Relaxed structures: Pt2Ni3CuAl6

In Pt2Ni3CuAl6, one Pt atom in 6 (next to 8 Al, 1 Cu, 4 Ni and 1 Pt) was replaced by Ag or Au. All runs used one cell of 36 atoms, in which the atoms and the lattice relaxed.

Ag substituting for Pt (next to 8 Al, 1 Cu, 4 Ni and 1 Pt) in Pt2Ni3CuAl6 (Cm), 1 in 6, relaxed in r2SCAN:
36
Lattice="4.1942 0 -5.9242 -6.2783 -6.2678 0.0092 -6.2783 6.2678 0.0092" pbc="T T T"
Cu -2.032 -2.089 -5.897
Cu -8.343 -0.018 -5.833
Cu -2.065 2.108 -5.843
Al 0.048 2.055 -4.45
Al -2.196 -4.18 -4.394
Al -4.068 -2.089 -4.442
Al 0.06 -2.089 -4.436
Al -6.23 0.034 -4.441
Al -2.196 0.002 -4.394
Al 2.166 -0.003 -4.433
Al -4.112 2.092 -4.424
Al -2.23 4.179 -4.388
Ni -4.214 -4.198 -2.983
Ni -2.017 -2.089 -2.988
Ni -4.214 0.02 -2.983
Ni -2.064 2.077 -2.95
Ni -4.228 4.179 -2.956
Ag -6.262 -2.089 -2.921
Ni -8.342 0.012 -2.941
Pt 0.014 -0.009 -2.936
Pt -6.264 2.099 -2.926
Al -4.023 -2.089 -1.574
Al -4.093 2.09 -1.552
Al -8.422 -2.089 -1.467
Al -10.371 -0.001 -1.543
Al -2.111 -0.005 -1.495
Al -8.39 2.094 -1.486
Al -6.366 -4.222 -1.41
Al -6.366 0.043 -1.41
Al -6.349 4.179 -1.426
Pt -4.212 -4.163 -0.046
Ni -2.105 -2.089 -0.004
Ni -8.397 0.006 0.002
Pt -4.212 -0.015 -0.046
Ni -2.119 2.083 -0.008
Pt -4.212 4.179 -0.001

Ag substituting for Pt (next to 8 Al, 1 Cu, 4 Ni and 1 Pt) in Pt2Ni3CuAl6 (Cm), 1 in 6, relaxed in PBEsol:
36
Lattice="4.1855 0 -5.918 -6.2686 -6.2589 0.0069 -6.2686 6.2589 0.0069" pbc="T T T"
Cu -2.02 -2.086 -5.892
Cu -8.323 -0.018 -5.836
Cu -2.055 2.104 -5.842
Al -2.198 -4.174 -4.39
Al -4.062 -2.086 -4.441
Al 0.06 -2.086 -4.434
Al -6.222 0.032 -4.439
Al -2.198 0.002 -4.39
Al 2.164 -0.003 -4.431
Al -4.105 2.089 -4.424
Al 0.047 2.055 -4.446
Al -2.23 4.173 -4.384
Ni -4.217 -4.193 -2.976
Ni -2.008 -2.086 -2.987
Ni -4.217 0.021 -2.976
Ni -4.229 4.173 -2.951
Ag -6.254 -2.086 -2.926
Ni -8.324 0.013 -2.942
Pt 0.011 -0.009 -2.937
Pt -6.257 2.095 -2.931
Ni -2.055 2.073 -2.949
Al -4.02 -2.086 -1.578
Al -4.087 2.088 -1.554
Al -8.407 -2.086 -1.469
Al -10.356 -0.002 -1.547
Al -2.109 -0.005 -1.494
Al -8.377 2.091 -1.487
Al -6.358 -4.213 -1.411
Al -6.358 0.04 -1.411
Al -6.34 4.173 -1.427
Pt -4.207 -4.158 -0.044
Ni -2.106 -2.086 -0.006
Ni -8.39 0.007 -0.001
Pt -4.207 -0.014 -0.044
Ni -2.121 2.08 -0.008
Pt -4.207 4.173 0

Au substituting for Pt (next to 8 Al, 1 Cu, 4 Ni and 1 Pt) in Pt2Ni3CuAl6 (Cm), 1 in 6, relaxed in r2SCAN:
36
Lattice="4.1911 0 -5.9388 -6.2739 -6.2617 0.009 -6.2739 6.2617 0.009" pbc="T T T"
Cu -2.029 -2.087 -5.876
Cu -2.062 2.115 -5.857
Cu -8.336 -0.028 -5.848
Al -4.075 -2.087 -4.459
Al -6.225 0.024 -4.453
Al 0.049 2.063 -4.463
Al -2.196 -4.18 -4.406
Al 0.064 -2.087 -4.443
Al -2.196 0.005 -4.406
Al 2.165 -0.001 -4.446
Al -4.109 2.089 -4.437
Al -2.221 4.174 -4.397
Ni -4.204 -4.193 -2.991
Ni -2.032 -2.087 -2.996
Ni -8.339 0.016 -2.952
Ni -4.204 0.019 -2.991
Ni -2.065 2.071 -2.961
Ni -4.216 4.174 -2.973
Au -6.246 -2.087 -2.899
Pt 0.013 0.001 -2.947
Pt -6.26 2.087 -2.938
Al -4.02 -2.087 -1.568
Al -10.365 0.002 -1.553
Al -4.091 2.086 -1.562
Al -8.416 -2.087 -1.47
Al -2.109 -0.004 -1.499
Al -8.383 2.091 -1.49
Al -6.363 -4.219 -1.406
Al -6.363 0.044 -1.406
Al -6.349 4.174 -1.444
Pt -4.209 -4.16 -0.046
Ni -2.099 -2.087 -0.005
Ni -8.395 0 -0.003
Pt -4.209 -0.014 -0.046
Ni -2.121 2.088 -0.012
Pt -4.219 4.174 -0.025

Au substituting for Pt (next to 8 Al, 1 Cu, 4 Ni and 1 Pt) in Pt2Ni3CuAl6 (Cm), 1 in 6, relaxed in PBEsol:
36
Lattice="4.1822 0 -5.9329 -6.2643 -6.2532 0.0064 -6.2643 6.2532 0.0064" pbc="T T T"
Cu -2.015 -2.084 -5.876
Cu -8.317 -0.029 -5.85
Cu -2.053 2.113 -5.857
Al -4.067 -2.084 -4.46
Al -6.217 0.024 -4.453
Al 0.048 2.061 -4.459
Al -2.198 -4.174 -4.403
Al 0.064 -2.084 -4.441
Al -2.198 0.006 -4.403
Al 2.162 -0.001 -4.443
Al -4.102 2.086 -4.437
Al -2.223 4.169 -4.393
Ni -4.208 -4.188 -2.985
Ni -2.022 -2.084 -2.997
Ni -8.32 0.016 -2.953
Ni -4.208 0.019 -2.985
Ni -2.056 2.068 -2.96
Ni -4.219 4.169 -2.967
Au -6.239 -2.084 -2.906
Pt 0.011 0 -2.949
Pt -6.254 2.084 -2.942
Al -4.016 -2.084 -1.571
Al -10.35 0.001 -1.558
Al -4.086 2.083 -1.564
Al -8.403 -2.084 -1.471
Al -2.107 -0.004 -1.498
Al -8.371 2.089 -1.492
Al -6.355 -4.212 -1.407
Al -6.355 0.043 -1.407
Al -6.341 4.169 -1.444
Pt -4.205 -4.155 -0.045
Ni -2.099 -2.084 -0.006
Ni -8.387 0 -0.006
Pt -4.205 -0.014 -0.045
Ni -2.123 2.084 -0.013
Pt -4.215 4.169 -0.022
